Hexagonal CaAu3SnGe from first principles

This crystal was modelled from CaRh3GaGe (P-6m2) by replacing Ga by Sn, then replacing Rh by Au.

Method
The geometry is from PBEsol (our DFT code, 420 eV cutoff) under symmetry constraints. Values from the hybrid HSE06 (our DFT code), the machine-learned potential PET-OMat-S and r2SCAN (our DFT code) follow a separate relaxation.

Computing times, on virtual CPUs of a shared AMD EPYC server
Method | k-points | One run
PBEsol (our DFT code) | 8×8×10 | 47 s on 1 CPU
r2SCAN (our DFT code) | 8×8×10 | 51 s on 1 CPU
mBEEF (VASP) | 8×8×10 | not given
N12-SX (VASP) | 6×6×8 | not given
HSE06 (our DFT code) | 7×7×8 | 1.8 min on 8 CPUs
PET-OMat-S | n/a | under 1 s on 1 CPU
One run is the wall time to compute the 6-atom cell from scratch, at fixed geometry with those k-points, plus any analysis of its bands, orbitals and charges, which differs between methods. N12-SX (VASP) takes its exact exchange from every second k-point along each axis.

A machine-learned potential finds that this structure, once disturbed, distorts and gains at least 90 meV per atom. HSE06 tends to make a metal's bands too wide and its moments too large, so a GGA is often nearer to measurement. The density of states is a broadened average over interpolated bands, and can be 20% or more from the value at the Fermi level itself.

Structure
Hexagonal, P-6m2 (No. 187), with a = 5.900 Å, c = 4.272 Å
Ca 1a (0, 0, 0)
Sn 1c (1/3, 2/3, 0)
Ge 1e (2/3, 1/3, 0)
Au 3k (0.5044, 0.0088, 1/2)

Properties
Formation energy (eV/atom): PBEsol gives −0.282, HSE06 gives −0.227, PET-OMat-S gives −0.268, r2SCAN gives −0.232
Volume per atom (Å³): PBEsol gives 21.47, HSE06 gives 22.11, PET-OMat-S gives 23.05, r2SCAN gives 22.01
Density of states at E_F (states/eV per atom): PBEsol gives 0.45, HSE06 gives 0.37, r2SCAN gives 0.41
Highest phonon at Γ (cm⁻¹): PBEsol gives 176, HSE06 gives 168, PET-OMat-S gives 157, r2SCAN gives 168

It has no band gap in PBEsol. It has none in N12-SX or HSE06 either.

Stability
At 0 K, PBEsol finds it unstable, with imaginary vibration at the zone centre (down to 31i cm⁻¹).